Li2Zr2MnF14 (C2/m)

The starting structure is that of Zr2Ag2ZnF14 (C2/m), with Zn replaced by Mn, and Ag replaced by Li.

Method
VASP relaxed the atoms and the lattice in PBE+U, with PBE PAW potentials (Li_sv, F, Mn_pv, Zr_sv), a 520 eV cutoff, Gaussian smearing of 0.05 eV, U = 3.9 eV on Mn d and 4×4×3 k-points along the computed cell's own vectors. r2SCAN was run once at that geometry, with no U, from the same starting spins. The spins are collinear and spin–orbit coupling is left out, so no moment has an orbital part. An atom's moment is the part within a sphere round it, so the atoms' moments needn't add up to the cell's. In a test, such moments on V to Ni lay typically 0.2 to 0.4 μB from measured ordered moments.

Computing times, on virtual CPUs of a shared Intel Xeon server
Method | k-points | Work | Runs | Total CPU time
PBE+U (VASP) | 4×4×3 | 1 cell of 19 atoms, relaxed | 9 | 5.2 h
r2SCAN (VASP) | 4×4×3 | 1 cell of 19 atoms, fixed geometry | 1 | 96 min
A total includes any relaxation, mostly from another method's geometry, and further runs for band edges, spin states, other properties or references, whose cells and meshes can differ.

In a metal, r2SCAN tends to overstate moments. The PBE+U formation energy is against the pure elements, each relaxed by the same method but with no U on Mn. It includes the fitted corrections of Wang et al. (2021) that the Materials Project uses: −0.462 eV for each F and −1.668 eV for each Mn. In a test on known compounds, such values lay typically 0.05 eV per atom from measured enthalpies, and over 0.18 in one case of ten. It doesn't show whether the crystal is stable against other compounds.

Structure
The crystal is monoclinic (C2/m). Its 19-atom cell in POSCAR format:
Li2Zr2MnF14
1.0
4.3814 -3.4434 0.0943
4.3814 3.4434 0.0943
0.0485 0 8.7072
Li F Mn Zr
2 14 1 2
Direct
0.301 0.301 0.5423
0.699 0.699 0.4577
0 0 0
0.2603 0.633 0.8592
0.633 0.2603 0.8592
0.7025 0.7025 0.9201
0.1119 0.1119 0.6828
0.9931 0.6288 0.6344
0.6288 0.9931 0.6344
0.5 0.5 0.5
0.3712 0.0069 0.3656
0.0069 0.3712 0.3656
0.8881 0.8881 0.3172
0.2975 0.2975 0.0799
0.367 0.7397 0.1408
0.7397 0.367 0.1408
0.5 0.5 0
0.9082 0.9082 0.7752
0.0918 0.0918 0.2248

Spin moments in μB, in the same order of atoms:
PBE+U: 0.00 0.00 0.00 0.00 0.00 −0.01 0.00 −0.01 −0.01 0.02 −0.01 −0.01 0.00 −0.01 0.00 0.00 3.13 0.00 0.00
r2SCAN: 0.00 0.00 0.00 0.02 0.02 0.01 0.00 0.00 0.00 −0.10 0.00 0.00 0.00 0.01 0.02 0.02 2.93 0.00 0.00

Results
Property | Method and value
Net spin moment of the 19-atom cell | PBE+U gives 3.16 μB, r2SCAN gives 3.00 μB
Formation energy | PBE+U gives −3.425 eV/atom
Volume | PBE+U gives 13.83 Å³ per atom

In PBE+U the state given has parallel spins, and no gap or one of under 0.1 eV. Its spins started with sizes of 5 μB on Mn. The crystal was relaxed from a start with parallel spins. No other order was tried, so the true one is left open. The relaxation kept the symmetry of the atoms and their starting spins. Any distortions of under 0.02 Å were then averaged out.